Relaxed structures: KLaZr2O6

In KLaZr2O6, a fraction x of the Zr atoms was replaced by Ti. Every composition used one cell of 10 atoms with 2 of these sites, and the atoms and the lattice relaxed.

KLaZr2O6 (I-42m), unstable to distortion according to a learned potential, relaxed in MS2 (VASP):
{"group": "I-42m", "cell": {"a": 5.736, "c": 8.409}, "sites": [["K", "2a", 0, 0, 0], ["La", "2b", 0, 0, 0.5], ["O", "4c", 0, 0.5, 0], ["O", "8i", 0.1894, 0.1894, 0.7243], ["Zr", "4d", 0, 0.5, 0.25]]}

KLaZr2O6 (I-42m), unstable to distortion according to a learned potential, relaxed in AM05 (SIESTA):
{"group": "I-42m", "cell": {"a": 5.723, "c": 8.397}, "sites": [["K", "2a", 0, 0, 0], ["La", "2b", 0, 0, 0.5], ["O", "4c", 0, 0.5, 0], ["O", "8i", 0.1892, 0.1892, 0.7259], ["Zr", "4d", 0, 0.5, 0.25]]}

KLaZrTiO6 (I-4), relaxed in PBEsol (VASP):
{"group": "I-4", "cell": {"a": 5.588, "c": 8.126}, "sites": [["K", "2a", 0, 0, 0], ["La", "2b", 0, 0, 0.5], ["O", "4f", 0, 0.5, 0.0068], ["O", "8g", 0.1912, 0.7931, 0.2696], ["Ti", "2c", 0, 0.5, 0.25], ["Zr", "2d", 0, 0.5, 0.75]]}

KLaZrTiO6 (I-4), relaxed in MS2 (VASP):
{"group": "I-4", "cell": {"a": 5.617, "c": 8.144}, "sites": [["K", "2a", 0, 0, 0], ["La", "2b", 0, 0, 0.5], ["O", "4f", 0, 0.5, 0.0066], ["O", "8g", 0.1926, 0.7923, 0.2696], ["Ti", "2c", 0, 0.5, 0.25], ["Zr", "2d", 0, 0.5, 0.75]]}

KLaZrTiO6 (I-4), relaxed in AM05 (SIESTA):
{"group": "I-4", "cell": {"a": 5.597, "c": 8.126}, "sites": [["K", "2a", 0, 0, 0], ["La", "2b", 0, 0, 0.5], ["O", "4f", 0, 0.5, 0.0068], ["O", "8g", 0.1928, 0.7914, 0.2685], ["Ti", "2c", 0, 0.5, 0.25], ["Zr", "2d", 0, 0.5, 0.75]]}

KLaTi2O6 (I-42m), relaxed in r2SCAN (VASP):
{"group": "I-42m", "cell": {"a": 5.499, "c": 7.876}, "sites": [["K", "2a", 0, 0, 0], ["La", "2b", 0, 0, 0.5], ["O", "4c", 0, 0.5, 0], ["O", "8i", 0.2171, 0.2171, 0.7377], ["Ti", "4d", 0, 0.5, 0.25]]}

KLaTi2O6 (I-42m), relaxed in MS2 (VASP):
{"group": "I-42m", "cell": {"a": 5.496, "c": 7.884}, "sites": [["K", "2a", 0, 0, 0], ["La", "2b", 0, 0, 0.5], ["O", "4c", 0, 0.5, 0], ["O", "8i", 0.2146, 0.2146, 0.7365], ["Ti", "4d", 0, 0.5, 0.25]]}

KLaTi2O6 (I-42m), relaxed in AM05 (SIESTA):
{"group": "I-42m", "cell": {"a": 5.475, "c": 7.841}, "sites": [["K", "2a", 0, 0, 0], ["La", "2b", 0, 0, 0.5], ["O", "4c", 0, 0.5, 0], ["O", "8i", 0.2176, 0.2176, 0.7378], ["Ti", "4d", 0, 0.5, 0.25]]}
